Relaxed structures from a DFT study of Co on Zr's site in ZrO2 (P21/c)

They can include metastable forms and reference structures, such as a clean host or a free molecule. Learned potentials proposed many of the starting structures, and made any amorphous part.

A periodic cell (CoO96Zr47, charge -2, atomic moments summing to 3 μB), relaxed in r2SCAN:
144
Lattice="-4.2916 10.4506 -5.2504 -4.2916 -10.4506 -5.2504 -6.8758 0 10.5295" pbc="T T T"
Co -7.646 0.182 -8.908
O -8.805 -1.395 -7.743
O -6.922 -4.358 -7.063
O -6.909 0.891 -7.026
Zr -10.304 -0.211 -6.8
Zr -8.115 -2.832 -6.367
Zr -8.104 2.356 -6.382
O -6.38 -1.755 -6.063
O -6.375 3.489 -6.068
O -4.618 -9.117 -5.439
O -4.534 -3.957 -5.367
O -4.524 1.269 -5.369
O -4.534 6.484 -5.371
O -9.685 1.262 -5.343
O -9.195 -1.271 -5.125
O -7.357 -3.488 -4.42
O -7.363 1.745 -4.418
O -7.345 6.97 -4.43
Zr -5.624 -2.394 -4.152
Zr -5.625 2.822 -4.158
Zr -5.578 8.101 -4.154
Zr -5.575 -7.683 -4.14
Zr -10.773 -2.398 -4.149
Zr -8.518 -5.022 -3.72
Zr -3.389 -5.008 -3.731
Zr -8.543 0.221 -3.72
Zr -3.386 0.213 -3.731
Zr -3.387 5.444 -3.731
Zr -8.526 5.453 -3.731
O -6.796 -6.116 -3.436
O -11.949 -0.876 -3.436
O -6.81 -0.871 -3.438
O -6.805 4.349 -3.44
O -4.963 6.548 -2.75
O -5.019 -9.104 -2.698
O -10.108 -3.888 -2.734
O -4.963 -3.883 -2.739
O -10.114 1.345 -2.724
O -4.971 1.337 -2.742
O -4.458 -6.572 -2.514
O -9.631 -1.351 -2.499
O -4.485 -1.348 -2.509
O -9.63 3.879 -2.502
O -4.481 3.867 -2.51
O -7.783 -4.365 -1.795
O -2.634 -4.35 -1.808
O -12.926 0.858 -1.806
O -7.794 0.865 -1.791
O -2.648 0.861 -1.81
O -7.785 6.088 -1.799
Zr -6.043 -5.458 -1.53
Zr -11.208 -0.229 -1.504
Zr -6.055 -0.222 -1.52
Zr -6.047 5.003 -1.525
Zr -8.976 -2.844 -1.089
Zr -3.807 -2.831 -1.091
Zr -8.979 2.397 -1.082
Zr -3.807 2.386 -1.097
Zr -8.958 7.619 -1.089
O -7.234 -6.971 -0.81
O -12.374 -1.764 -0.815
O -7.24 -1.75 -0.812
O -2.106 -1.719 -0.815
O -7.237 3.48 -0.811
O -2.101 3.495 -0.815
O -7.233 8.704 -0.81
O -10.534 -3.975 -0.102
O -5.394 -3.957 -0.112
O -10.541 1.258 -0.1
O -5.4 1.266 -0.111
O -10.544 6.492 -0.098
O -5.388 6.488 -0.114
O -10.061 -6.504 0.135
O -4.913 -6.489 0.119
O -10.055 -1.274 0.13
O -4.92 -1.268 0.121
O -10.065 3.951 0.13
O -4.915 3.954 0.12
O -8.212 -8.708 0.828
O -13.373 -3.494 0.837
O -8.218 -3.489 0.835
O -8.216 1.738 0.832
O -3.079 1.746 0.829
O -13.386 1.754 0.831
O -8.217 6.957 0.832
Zr -6.476 -7.618 1.109
Zr -11.661 -2.364 1.138
Zr -6.485 -2.401 1.112
Zr -11.704 2.793 1.113
Zr -6.485 2.831 1.11
Zr -9.411 -5.014 1.549
Zr -9.408 0.215 1.543
Zr -4.245 0.217 1.532
Zr -9.415 5.433 1.546
O -7.664 -6.095 1.819
O -12.786 -0.885 1.836
O -7.662 -0.87 1.815
O -2.533 -0.878 1.809
O -7.671 4.349 1.819
O -12.814 4.377 1.825
O -10.977 -3.881 2.534
O -5.816 -3.884 2.52
O -10.961 1.343 2.532
O -5.828 1.342 2.518
O -10.979 6.578 2.532
O -10.481 9.109 2.744
O -10.495 -6.581 2.768
O -5.344 -1.351 2.75
O -10.457 -1.347 2.766
O -10.499 3.88 2.771
O -5.343 3.875 2.752
O -8.646 -4.354 3.464
O -8.637 0.872 3.461
O -3.508 0.855 3.457
O -8.657 6.087 3.464
Zr -6.915 -5.453 3.748
Zr -12.11 -0.218 3.711
Zr -6.912 -0.223 3.74
Zr -6.924 5.007 3.743
Zr -12.068 -5.46 3.758
Zr -12.069 5.001 3.753
Zr -9.834 -8.108 4.219
Zr -9.84 -2.829 4.17
Zr -9.837 2.388 4.169
Zr -4.671 2.386 4.156
Zr -9.847 7.643 4.184
O -8.099 -6.969 4.44
O -8.095 -1.744 4.448
O -8.095 3.476 4.454
O -6.247 1.265 5.146
O -10.923 -6.485 5.393
O -10.929 -1.272 5.39
O -5.767 -1.272 5.375
O -10.917 3.952 5.394
O -10.937 9.171 5.35
O -9.083 -3.476 6.093
O -9.072 1.736 6.093
Zr -7.348 -2.387 6.375
Zr -7.338 2.826 6.382
Zr -5.101 0.216 6.785
O -8.528 -0.872 7.082
O -8.529 4.345 7.082
O -6.67 1.327 7.764
Zr -7.753 -0.207 9.032

A periodic cell (CoO96Zr47, atomic moments summing to 1 μB), relaxed in r2SCAN:
144
Lattice="-4.2916 10.4506 -5.2504 -4.2916 -10.4506 -5.2504 -6.8758 0 10.5295" pbc="T T T"
Co -7.532 0.148 -8.672
O -9.104 1.247 -8.078
O -8.63 -1.269 -7.778
O -6.915 -4.334 -7.065
O -6.902 0.844 -7.072
Zr -10.317 -0.216 -6.79
Zr -8.107 2.399 -6.379
Zr -8.082 -2.823 -6.339
O -6.372 3.471 -6.072
O -6.353 -1.741 -6.047
O -4.708 -9.012 -5.563
O -4.536 -3.955 -5.36
O -9.678 1.285 -5.398
O -4.533 1.269 -5.36
O -4.524 6.526 -5.36
O -9.195 -1.262 -5.141
O -7.341 1.719 -4.465
O -7.347 -3.486 -4.423
O -7.331 6.979 -4.424
Zr -5.588 -7.673 -4.174
Zr -5.553 8.139 -4.164
Zr -10.773 -2.401 -4.144
Zr -5.616 -2.399 -4.129
Zr -5.628 2.838 -4.14
Zr -8.525 -5.022 -3.714
Zr -3.399 -5.009 -3.722
Zr -8.533 0.22 -3.724
Zr -3.383 0.221 -3.71
Zr -8.532 5.469 -3.719
Zr -3.395 5.458 -3.714
O -6.81 -6.119 -3.425
O -11.957 -0.887 -3.422
O -6.809 -0.873 -3.43
O -6.813 4.354 -3.434
O -10.117 -3.886 -2.722
O -4.958 -3.889 -2.725
O -10.113 1.34 -2.739
O -4.981 1.355 -2.737
O -4.954 6.633 -2.724
O -4.5 -6.601 -2.506
O -9.627 -1.349 -2.503
O -4.484 -1.346 -2.496
O -9.646 3.88 -2.48
O -4.487 3.903 -2.501
O -7.788 -4.352 -1.793
O -2.634 -4.358 -1.798
O -12.941 0.862 -1.792
O -7.792 0.878 -1.801
O -2.666 0.876 -1.818
O -7.786 6.102 -1.798
Zr -6.06 -5.449 -1.52
Zr -11.21 -0.22 -1.51
Zr -6.058 -0.217 -1.509
Zr -6.057 5.018 -1.509
Zr -8.974 -2.833 -1.084
Zr -3.797 -2.827 -1.073
Zr -8.983 2.395 -1.078
Zr -3.824 2.401 -1.091
Zr -8.974 7.613 -1.084
O -7.251 -6.945 -0.783
O -12.383 -1.741 -0.782
O -7.244 -1.743 -0.797
O -2.069 -1.721 -0.809
O -7.256 3.497 -0.798
O -2.144 3.546 -0.793
O -7.23 8.715 -0.812
O -5.387 -3.952 -0.099
O -10.565 -3.947 -0.085
O -10.568 1.259 -0.088
O -5.402 1.271 -0.102
O -10.55 6.475 -0.092
O -5.379 6.495 -0.103
O -10.069 -6.488 0.134
O -4.904 -6.491 0.123
O -10.066 -1.273 0.137
O -4.912 -1.266 0.133
O -4.932 3.956 0.13
O -10.111 3.926 0.161
O -8.205 -8.724 0.816
O -8.221 -3.502 0.841
O -8.224 1.733 0.833
O -3.067 1.731 0.818
O -8.219 6.957 0.829
O -13.377 -3.471 0.851
O -13.537 1.568 0.961
Zr -6.482 -7.615 1.113
Zr -11.655 -2.406 1.114
Zr -6.485 -2.404 1.121
Zr -6.492 2.834 1.118
Zr -11.715 2.779 1.164
Zr -9.403 0.215 1.535
Zr -4.243 0.219 1.534
Zr -9.421 5.438 1.546
Zr -9.408 -5.019 1.556
O -7.678 -0.882 1.828
O -2.501 -0.882 1.84
O -7.689 4.349 1.832
O -7.694 -6.136 1.869
O -12.91 -0.864 1.88
O -12.855 4.32 1.862
O -10.974 -3.889 2.534
O -5.837 -3.891 2.537
O -10.99 1.317 2.539
O -5.813 1.335 2.52
O -10.992 6.564 2.537
O -10.518 -6.598 2.773
O -10.538 -1.356 2.751
O -5.344 -1.347 2.759
O -10.522 3.861 2.766
O -5.354 3.879 2.756
O -10.494 9.102 2.761
O -3.452 0.903 3.433
O -8.665 -4.387 3.488
O -8.661 0.863 3.462
O -8.667 6.11 3.468
Zr -6.921 -0.224 3.744
Zr -6.93 5.017 3.74
Zr -12.076 -5.454 3.764
Zr -6.943 -5.489 3.782
Zr -12.021 -0.233 3.79
Zr -12.068 5.017 3.765
Zr -9.898 -8.125 4.185
Zr -9.836 -2.85 4.18
Zr -9.832 2.396 4.177
Zr -4.675 2.394 4.157
Zr -9.843 7.659 4.183
O -8.159 -7.022 4.54
O -8.108 -1.753 4.451
O -8.106 3.485 4.451
O -6.246 1.268 5.131
O -10.93 -6.479 5.402
O -10.905 -1.277 5.404
O -5.781 -1.277 5.381
O -10.934 3.972 5.399
O -10.91 9.313 5.415
O -9.081 -3.501 6.096
O -9.083 1.746 6.091
Zr -7.357 -2.391 6.385
Zr -7.349 2.832 6.372
Zr -5.099 0.21 6.777
O -8.535 -0.874 7.086
O -8.539 4.357 7.083
O -6.662 1.319 7.725
Zr -7.763 -0.178 9.023

A periodic cell (CoO96Zr47, charge +2, atomic moments summing to 1 μB), relaxed in r2SCAN:
144
Lattice="-4.2916 10.4506 -5.2504 -4.2916 -10.4506 -5.2504 -6.8758 0 10.5295" pbc="T T T"
Co -7.741 -0.069 -8.645
O -9.258 1.195 -8.043
O -8.701 -1.342 -7.713
O -6.979 0.839 -7.177
O -6.934 -4.37 -7.032
Zr -10.365 -0.206 -6.748
Zr -8.12 2.374 -6.366
Zr -8.097 -2.862 -6.291
O -6.38 -1.73 -6.052
O -6.383 3.453 -6.061
O -4.535 -3.954 -5.359
O -9.689 1.28 -5.364
O -4.546 1.255 -5.367
O -4.53 6.502 -5.344
O -9.204 -1.268 -5.114
O -4.101 9.306 -5.003
O -7.329 1.684 -4.477
O -7.342 -3.498 -4.408
O -7.348 6.942 -4.438
Zr -5.617 -7.614 -4.108
Zr -10.772 -2.382 -4.119
Zr -5.608 -2.4 -4.124
Zr -5.632 2.819 -4.135
Zr -5.626 8.068 -4.125
Zr -8.55 -5.016 -3.696
Zr -3.378 -5.024 -3.73
Zr -8.53 0.207 -3.713
Zr -3.379 0.207 -3.712
Zr -8.537 5.439 -3.71
Zr -3.409 5.437 -3.705
O -6.812 -6.113 -3.419
O -11.971 -0.865 -3.406
O -6.8 -0.886 -3.417
O -6.816 4.33 -3.421
O -10.115 -3.875 -2.705
O -4.946 -3.905 -2.729
O -10.101 1.341 -2.725
O -4.93 1.336 -2.723
O -4.967 6.592 -2.701
O -4.502 -6.619 -2.502
O -4.464 -1.356 -2.493
O -9.635 -1.336 -2.485
O -9.649 3.879 -2.48
O -4.479 3.884 -2.493
O -7.79 -4.352 -1.782
O -2.624 -4.38 -1.814
O -12.928 0.927 -1.789
O -7.766 0.883 -1.802
O -2.579 0.882 -1.791
O -7.79 6.095 -1.789
Zr -6.065 -5.445 -1.498
Zr -11.215 -0.205 -1.507
Zr -6.039 -0.225 -1.504
Zr -6.057 5.005 -1.501
Zr -3.814 -2.855 -1.087
Zr -8.967 -2.817 -1.082
Zr -8.949 2.385 -1.099
Zr -3.804 2.392 -1.082
Zr -8.967 7.624 -1.085
O -7.253 -6.954 -0.781
O -2.053 -1.774 -0.817
O -12.408 -1.718 -0.775
O -7.238 -1.73 -0.79
O -7.237 3.482 -0.793
O -2.05 3.463 -0.791
O -7.243 8.709 -0.785
O -12.389 3.443 -0.675
O -5.396 -3.959 -0.097
O -10.568 -3.921 -0.08
O -10.578 1.3 -0.083
O -5.378 1.268 -0.094
O -10.544 6.498 -0.088
O -5.394 6.483 -0.072
O -10.077 -6.47 0.123
O -4.91 -6.501 0.129
O -4.898 -1.276 0.132
O -10.079 -1.248 0.138
O -4.902 3.946 0.134
O -10.03 3.987 0.156
O -14.344 1.363 0.712
O -8.228 -8.712 0.835
O -8.214 -3.482 0.837
O -3.024 1.706 0.822
O -8.241 1.752 0.842
O -8.217 6.994 0.845
O -13.388 -3.468 0.876
Zr -6.488 -7.622 1.121
Zr -11.665 -2.396 1.106
Zr -6.48 -2.392 1.121
Zr -6.486 2.832 1.125
Zr -11.466 2.916 1.163
Zr -9.403 -4.98 1.533
Zr -9.404 0.216 1.543
Zr -4.245 0.214 1.545
Zr -9.367 5.499 1.567
O -7.691 -0.878 1.833
O -12.986 -0.833 1.817
O -7.662 4.373 1.837
O -7.709 -6.137 1.879
O -2.537 -0.921 1.865
O -12.855 4.22 1.873
O -10.976 -3.867 2.536
O -5.838 -3.896 2.535
O -5.829 1.339 2.525
O -11.029 1.367 2.522
O -10.988 6.564 2.549
O -10.504 -6.534 2.718
O -10.606 -1.32 2.742
O -5.358 -1.346 2.763
O -10.459 3.903 2.77
O -5.345 3.882 2.758
O -10.493 9.108 2.804
O -8.662 -4.367 3.476
O -8.688 0.856 3.465
O -3.495 0.886 3.458
O -8.646 6.134 3.486
Zr -6.919 -5.427 3.746
Zr -6.93 -0.221 3.75
Zr -12.082 -5.431 3.764
Zr -12.088 -0.21 3.775
Zr -12.078 4.997 3.776
Zr -6.913 5.02 3.751
Zr -9.799 -7.951 4.007
Zr -9.849 -2.831 4.178
Zr -9.837 2.386 4.19
Zr -4.691 2.4 4.168
Zr -9.838 7.63 4.21
O -8.117 3.49 4.449
O -8.126 -1.74 4.463
O -11.28 -9.053 5.12
O -6.266 1.274 5.144
O -10.896 -6.485 5.374
O -10.916 -1.275 5.402
O -5.791 -1.267 5.397
O -10.942 3.953 5.4
O -9.067 -3.528 6.083
O -9.089 1.732 6.087
Zr -7.37 2.841 6.346
Zr -7.35 -2.41 6.379
Zr -5.115 0.22 6.786
O -8.53 -0.898 7.115
O -8.547 4.355 7.093
O -6.687 1.363 7.76
Zr -7.773 -0.262 9.01

A periodic cell (CoO48Zr23, charge +3), relaxed in r2SCAN:
72
Lattice="6.0144 -5.2253 -5.2696 6.0144 5.2253 -5.2696 3.4302 0 10.5104" pbc="T T T"
O 8.572 0.941 -7.086
Zr 10.268 -0.18 -6.785
Zr 7.367 2.415 -6.345
O 9.089 -1.758 -5.944
O 10.944 1.321 -5.413
O 6.291 -1.237 -5.18
O 11.461 -1.227 -5.148
O 6.215 4.108 -4.987
O 7.129 -3.874 -4.572
O 8.161 1.7 -4.452
Zr 9.873 2.802 -4.201
Zr 10.027 -2.3 -4.13
Zr 6.941 0.202 -3.748
Zr 12.162 0.261 -3.744
O 8.636 -0.991 -3.422
O 5.35 -4.045 -2.816
O 10.57 1.34 -2.771
O 5.387 1.351 -2.735
O 5.816 -1.369 -2.537
O 11.054 -1.319 -2.534
O 5.889 3.903 -2.479
O 7.667 -4.351 -2.001
O 12.958 0.98 -1.875
O 7.729 0.876 -1.849
O 2.574 0.963 -1.825
Zr 4.257 -0.185 -1.525
Zr 9.448 -0.216 -1.541
Zr 14.597 -0.237 -1.537
Zr 6.512 -2.832 -1.177
Zr 6.548 2.346 -1.095
O 8.23 -1.727 -0.842
O 8.219 3.526 -0.845
O 3.046 -1.669 -0.747
O 4.91 1.302 -0.098
O 10.113 1.29 -0.143
O 5.416 -1.263 0.093
O 10.565 -1.257 0.089
O 7.324 -3.555 0.679
O 12.492 1.674 0.741
O 7.287 1.707 0.775
Zr 8.977 -2.377 1.054
Zr 9.012 2.826 1.098
Zr 6.062 0.206 1.509
Zr 11.24 0.241 1.495
O 2.425 -0.902 1.8
O 7.741 -0.931 1.842
O 7.82 4.317 1.845
O 12.884 -0.976 1.92
Co 0.859 -0.078 1.86
O 9.671 -3.851 2.464
O 4.44 1.358 2.485
O 9.667 1.358 2.492
O 4.861 -1.312 2.707
O 10.111 -1.279 2.687
O 10.141 3.9 2.784
O 6.814 0.905 3.397
Zr 3.405 -0.173 3.749
Zr 8.538 -0.174 3.725
Zr 10.836 -2.692 3.959
Zr 5.653 -2.808 4.15
Zr 5.66 2.401 4.163
O 7.357 -1.675 4.498
O 7.389 3.517 4.463
O 9.362 -3.812 5.081
O 4.072 1.28 5.114
O 9.232 1.323 5.136
O 4.549 -1.265 5.382
O 6.419 1.704 6.031
Zr 8.139 -2.375 6.376
Zr 8.13 2.853 6.371
Zr 5.214 0.229 6.776
O 6.902 -0.923 7.126

A periodic cell (CoO48Zr23, charge +3), relaxed in r2SCAN:
72
Lattice="6.0144 -5.2253 -5.2696 6.0144 5.2253 -5.2696 3.4302 0 10.5104" pbc="T T T"
O 8.614 0.848 -7.132
Zr 10.351 -0.259 -6.85
Zr 7.448 2.274 -6.454
Zr 7.37 -2.813 -6.389
O 9.075 -1.792 -6.065
O 10.883 1.286 -5.435
O 11.399 -1.28 -5.218
O 6.23 -1.295 -5.149
O 6.205 5.123 -4.945
O 8.06 1.778 -4.462
O 7.917 -3.522 -4.267
Zr 9.778 2.848 -4.173
Zr 9.839 -2.42 -4.145
Zr 12.004 0.237 -3.834
Zr 6.91 0.204 -3.74
O 8.643 -0.886 -3.489
Co 7.084 -4.892 -3.377
O 5.506 -3.916 -2.803
O 10.452 1.338 -2.803
O 5.326 1.356 -2.733
O 10.996 -1.371 -2.572
O 5.973 3.926 -2.615
O 5.787 -1.328 -2.512
O 12.758 0.851 -1.911
Zr 14.44 -0.236 -1.752
O 7.662 0.837 -1.834
O 2.498 0.875 -1.786
O 7.666 -4.416 -1.736
Zr 9.414 -0.224 -1.572
Zr 4.235 -0.197 -1.501
Zr 6.462 -2.776 -1.108
Zr 6.516 2.392 -1.131
O 8.236 -1.777 -0.863
O 8.275 3.421 -0.869
O 3.027 -1.72 -0.796
O 10.078 1.245 -0.156
O 4.896 1.269 -0.095
O 5.376 -1.276 0.112
O 10.571 -1.297 0.064
O 7.233 -3.495 0.774
O 7.244 1.718 0.788
O 12.414 1.691 0.775
Zr 8.971 -2.413 1.071
Zr 8.985 2.76 1.073
Zr 6.054 0.208 1.515
Zr 11.227 0.164 1.464
O 7.759 4.333 1.697
O 7.783 -0.898 1.802
O 12.946 -0.941 1.831
O 2.538 -0.766 1.828
O 9.618 -3.9 2.485
O 4.469 1.33 2.53
O 9.677 1.27 2.464
O 4.912 -1.35 2.727
O 10.13 -1.378 2.72
O 10.079 3.828 2.794
O 6.813 0.857 3.444
Zr 8.541 -0.234 3.706
Zr 3.443 -0.24 3.778
Zr 5.617 -2.843 4.132
Zr 5.64 2.385 4.139
O 7.386 -1.801 4.428
O 7.501 3.44 4.459
O 9.095 -4.051 5.044
O 4.088 1.252 5.144
O 9.239 1.33 5.11
O 4.549 -1.297 5.396
O 6.376 1.732 6.1
Zr 8.077 -2.384 6.38
Zr 8.051 2.772 6.374
Zr 5.176 0.189 6.807
O 6.896 -0.901 7.09

A periodic cell (CoO96Zr47, charge -3, atomic moments summing to 2 μB), relaxed in r2SCAN:
144
Lattice="-4.2916 10.4506 -5.2504 -4.2916 -10.4506 -5.2504 -6.8758 0 10.5295" pbc="T T T"
Co -7.497 0.28 -8.592
O -8.802 -1.417 -7.737
O -6.926 -4.381 -7.063
Zr -10.277 -0.209 -6.805
O -6.961 0.826 -6.69
Zr -8.113 -2.844 -6.374
Zr -8.131 2.385 -6.349
O -6.347 -1.829 -6.096
O -6.365 3.482 -6.072
O -4.662 -9.073 -5.507
O -4.525 -3.962 -5.366
O -4.506 1.275 -5.354
O -4.531 6.47 -5.373
O -9.7 1.258 -5.313
O -9.181 -1.272 -5.125
O -7.359 -3.486 -4.411
O -7.345 6.983 -4.428
O -7.425 1.848 -4.301
Zr -10.761 -2.395 -4.153
Zr -5.619 -2.398 -4.161
Zr -5.628 2.817 -4.152
Zr -5.558 8.115 -4.168
Zr -5.553 -7.697 -4.145
Zr -8.51 -5.029 -3.723
Zr -3.383 -5.005 -3.732
Zr -8.537 0.232 -3.72
Zr -3.387 0.213 -3.737
Zr -3.381 5.441 -3.737
Zr -8.514 5.462 -3.731
O -6.795 -0.85 -3.465
O -6.78 4.389 -3.453
O -6.791 -6.121 -3.438
O -11.933 -0.869 -3.441
O -4.956 6.543 -2.756
O -5.067 -9.063 -2.655
O -10.102 -3.89 -2.737
O -4.961 -3.878 -2.743
O -10.117 1.346 -2.707
O -4.978 1.332 -2.742
O -4.443 -6.55 -2.522
O -9.62 -1.354 -2.505
O -4.486 -1.349 -2.515
O -9.621 3.88 -2.502
O -4.479 3.858 -2.516
O -7.781 -4.373 -1.796
O -2.628 -4.348 -1.804
O -12.923 0.845 -1.795
O -7.807 0.833 -1.763
O -2.655 0.859 -1.82
O -7.782 6.086 -1.793
Zr -6.037 -5.458 -1.538
Zr -11.2 -0.234 -1.501
Zr -6.051 -0.222 -1.522
Zr -6.038 5.004 -1.532
Zr -8.972 -2.847 -1.094
Zr -3.804 -2.827 -1.092
Zr -8.974 2.392 -1.081
Zr -3.799 2.383 -1.099
Zr -8.948 7.623 -1.087
O -7.226 -6.973 -0.808
O -12.353 -1.785 -0.834
O -7.225 -1.769 -0.828
O -2.138 -1.695 -0.815
O -7.227 3.468 -0.827
O -2.112 3.508 -0.814
O -7.224 8.704 -0.81
O -10.522 -3.984 -0.104
O -5.392 -3.956 -0.113
O -10.539 1.256 -0.091
O -5.398 1.263 -0.113
O -10.535 6.494 -0.098
O -5.387 6.483 -0.116
O -10.05 -6.507 0.134
O -4.915 -6.479 0.12
O -10.032 -1.278 0.118
O -4.921 -1.266 0.119
O -10.049 3.955 0.127
O -4.914 3.952 0.117
O -8.21 -8.699 0.835
O -13.37 -3.489 0.84
O -8.214 -3.49 0.834
O -8.217 1.742 0.838
O -3.077 1.744 0.828
O -8.211 6.962 0.836
O -13.398 1.805 0.865
Zr -6.47 -7.619 1.118
Zr -11.641 -2.37 1.136
Zr -6.481 -2.402 1.108
Zr -11.698 2.8 1.113
Zr -6.481 2.825 1.104
Zr -9.415 0.208 1.55
Zr -4.234 0.215 1.532
Zr -9.406 5.435 1.548
Zr -9.405 -5.019 1.552
O -7.656 -6.091 1.819
O -12.718 -0.868 1.803
O -7.65 -0.862 1.802
O -2.52 -0.872 1.81
O -12.794 4.402 1.818
O -7.66 4.35 1.81
O -10.97 -3.892 2.538
O -5.808 -3.881 2.519
O -10.975 1.341 2.544
O -5.821 1.342 2.512
O -10.972 6.581 2.531
O -5.337 -1.353 2.745
O -5.337 3.87 2.75
O -10.462 9.108 2.718
O -10.486 -6.59 2.77
O -10.402 -1.362 2.76
O -10.488 3.878 2.77
O -8.636 -4.354 3.464
O -3.51 0.843 3.464
O -8.631 0.872 3.457
O -8.651 6.071 3.464
Zr -6.905 -5.454 3.75
Zr -12.145 -0.229 3.695
Zr -6.906 -0.223 3.731
Zr -6.919 5.002 3.74
Zr -12.063 -5.468 3.759
Zr -12.062 4.998 3.754
Zr -9.83 -8.12 4.236
Zr -9.834 -2.827 4.167
Zr -9.837 2.382 4.174
Zr -4.658 2.382 4.153
Zr -9.846 7.65 4.181
O -8.083 -6.971 4.434
O -8.079 -1.746 4.443
O -8.084 3.469 4.45
O -6.235 1.263 5.134
O -10.965 9.121 5.277
O -10.913 -6.48 5.391
O -10.928 -1.273 5.382
O -5.755 -1.269 5.364
O -10.906 3.949 5.391
O -9.075 -3.468 6.094
O -9.054 1.729 6.091
Zr -7.339 -2.383 6.369
Zr -7.326 2.821 6.381
Zr -5.091 0.213 6.78
O -8.524 -0.873 7.075
O -8.518 4.341 7.076
O -6.653 1.318 7.744
Zr -7.742 -0.208 9.025

A periodic cell (CoO48Zr23, charge +3), relaxed in HSE06:
72
Lattice="6.0144 -5.2253 -5.2696 6.0144 5.2253 -5.2696 3.4302 0 10.5104" pbc="T T T"
O 8.648 0.955 -7.156
Zr 10.249 -0.343 -6.774
Zr 7.347 -2.787 -6.428
Zr 7.427 2.339 -6.402
O 9.048 -1.723 -5.961
O 10.992 1.27 -5.451
O 6.21 -1.251 -5.176
O 11.422 -1.272 -5.086
O 6.361 3.935 -5.013
O 8.173 1.722 -4.454
O 8.005 -3.343 -4.389
Zr 9.965 2.647 -4.299
Zr 9.957 -2.346 -4.084
O 7.197 4.495 -4.107
Zr 4.635 2.749 -4.04
Zr 12.166 0.199 -3.757
Co 6.886 -4.371 -3.74
Zr 6.955 0.192 -3.741
O 8.687 -0.908 -3.408
O 5.494 -3.885 -2.852
O 5.377 1.203 -2.762
O 10.601 1.306 -2.786
O 5.82 -1.393 -2.538
O 11.048 -1.344 -2.489
O 5.602 3.657 -2.373
O 7.738 -4.365 -2.105
O 7.724 0.878 -1.853
O 12.915 0.963 -1.895
O 2.563 0.933 -1.793
Zr 14.544 -0.184 -1.551
Zr 4.276 -0.227 -1.51
Zr 9.44 -0.21 -1.54
Zr 6.583 -2.794 -1.127
Zr 6.525 2.342 -1.094
O 8.261 -1.731 -0.81
O 8.195 3.556 -0.839
O 3.037 -1.644 -0.657
O 10.096 1.294 -0.162
O 4.916 1.253 -0.078
O 5.473 -1.315 0.085
O 10.56 -1.265 0.117
O 7.36 -3.602 0.666
O 12.447 1.681 0.689
O 7.277 1.7 0.803
Zr 8.988 -2.372 1.099
Zr 8.984 2.812 1.095
Zr 6.061 0.224 1.526
Zr 11.245 0.22 1.491
O 7.722 -0.953 1.856
O 12.874 -0.955 1.871
O 7.814 4.308 1.863
O 9.655 -3.868 2.515
O 9.685 1.328 2.473
O 4.488 1.352 2.545
O 4.597 -1.308 2.627
O 10.103 -1.321 2.73
O 10.111 3.879 2.814
O 6.829 0.912 3.404
Zr 8.548 -0.183 3.71
Zr 3.407 -0.132 3.861
Zr 5.613 -2.828 4.139
Zr 5.699 2.409 4.191
O 7.279 -1.642 4.472
O 7.469 3.51 4.544
O 9.283 1.308 5.116
O 9.314 -3.973 5.171
O 4.106 1.279 5.172
O 4.531 -1.266 5.397
O 6.409 1.674 6.076
Zr 8.051 -2.319 6.292
Zr 5.197 0.201 6.849
O 6.861 -0.958 7.173

A periodic cell (CoO48Zr23, charge +2, net moment 1 μB), relaxed in HSE06:
72
Lattice="6.0144 -5.2253 -5.2696 6.0144 5.2253 -5.2696 3.4302 0 10.5104" pbc="T T T"
O 8.564 0.902 -7.113
Zr 10.264 -0.191 -6.805
Zr 7.382 2.393 -6.369
O 9.086 -1.776 -5.952
O 10.932 1.317 -5.422
O 6.273 -1.238 -5.185
O 11.454 -1.22 -5.146
O 6.202 4.094 -4.996
O 7.126 -3.876 -4.626
O 8.149 1.693 -4.488
Zr 9.822 2.84 -4.209
Zr 10.04 -2.292 -4.143
Zr 6.953 0.206 -3.766
Zr 12.148 0.279 -3.746
O 8.652 -0.99 -3.432
O 5.346 -4.043 -2.822
O 5.402 1.341 -2.761
O 10.566 1.353 -2.785
O 5.803 -1.38 -2.539
O 11.042 -1.312 -2.536
O 5.901 3.893 -2.48
O 7.633 -4.371 -2.002
O 7.736 0.875 -1.875
O 2.568 0.956 -1.855
O 12.944 0.965 -1.885
Zr 9.433 -0.23 -1.555
Zr 4.243 -0.2 -1.54
Zr 6.486 -2.84 -1.169
Zr 6.566 2.34 -1.111
O 3.058 -1.707 -0.797
O 8.208 -1.731 -0.845
O 8.224 3.52 -0.805
O 10.117 1.274 -0.157
O 4.926 1.303 -0.123
O 5.39 -1.257 0.091
O 10.546 -1.269 0.078
O 7.311 -3.555 0.67
O 12.476 1.679 0.738
O 7.285 1.696 0.759
Zr 8.965 -2.381 1.033
Zr 8.998 2.832 1.085
Zr 6.066 0.209 1.499
Zr 11.242 0.232 1.482
O 2.465 -0.851 1.799
O 7.748 -0.933 1.829
O 12.891 -0.986 1.909
Co 0.844 -0.067 1.855
O 7.799 4.309 1.855
O 9.679 -3.854 2.436
O 9.678 1.345 2.466
O 4.475 1.372 2.465
O 4.863 -1.316 2.708
O 10.109 -1.3 2.681
O 10.123 3.89 2.778
O 6.824 0.901 3.381
Zr 3.381 -0.21 3.711
Zr 8.534 -0.193 3.706
Zr 8.563 4.966 3.713
Zr 10.835 -2.717 3.953
Zr 5.652 -2.823 4.147
Zr 5.655 2.381 4.153
O 7.353 -1.687 4.481
O 7.371 3.518 4.468
O 9.354 -3.811 5.062
O 4.069 1.262 5.082
O 9.234 1.313 5.107
O 4.545 -1.277 5.379
O 6.412 1.701 6.011
Zr 8.122 -2.361 6.357
Zr 8.131 2.845 6.353
Zr 5.216 0.227 6.756
O 6.912 -0.905 7.102
